Hexagonal In5Sb3S from first principles

In5Sb3S was derived from Sc5Sb3S (P63/mcm) by replacing Sc by In.

Method
The geometry is from r2SCAN (VASP, 500 eV cutoff) under symmetry constraints. Values from PBEsol (VASP) and the machine-learned potential PET-OMAD-S follow a separate relaxation.

Computing times, on virtual CPUs of a shared Intel Xeon server
Method | k-points | One run
r2SCAN (VASP) | 4×4×5 | 4.7 min on 8 CPUs
PBEsol (VASP) | 4×4×5 | 2.5 min on 6 CPUs
PET-OMAD-S | n/a | under 1 s on 1 CPU
One run is the wall time to compute the 18-atom cell from scratch, at fixed geometry with those k-points, plus any analysis of its bands, orbitals and charges, which differs between methods.

A machine-learned potential finds that this structure, once disturbed, distorts and gains at least 23 meV per atom. The formation energy's elemental references include the S8 molecule. The density of states is a broadened average over interpolated bands, and can be 20% or more from the value at the Fermi level itself.

Structure
data_In5Sb3S
_symmetry_space_group_name_H-M 'P63/mcm'
_symmetry_Int_Tables_number 193
_cell_length_a 8.663
_cell_length_b 8.663
_cell_length_c 7.439
_cell_angle_alpha 90
_cell_angle_beta 90
_cell_angle_gamma 120
loop_
_atom_site_label
_atom_site_fract_x
_atom_site_fract_y
_atom_site_fract_z
S1 0 0 0
In1 0.3333 0.6667 0
In2 0 0.242 0.25
Sb1 0 0.5994 0.25

Properties
Property | r2SCAN | PBEsol | PET-OMAD-S
Formation energy (eV/atom) | −0.088 | −0.056 | −0.050
Volume per atom (Å³) | 26.86 | 25.63 | 25.84
Density of states within 0.4 eV of E_F (states/eV per atom) | 0.40 | 0.47 | n/a

It has no band gap in r2SCAN, and the states at the Fermi level are mainly Sb p and In p.

Stability
At 0 K, PET-OMAD-S finds it unstable, with imaginary vibration at the zone centre (down to 42i cm⁻¹).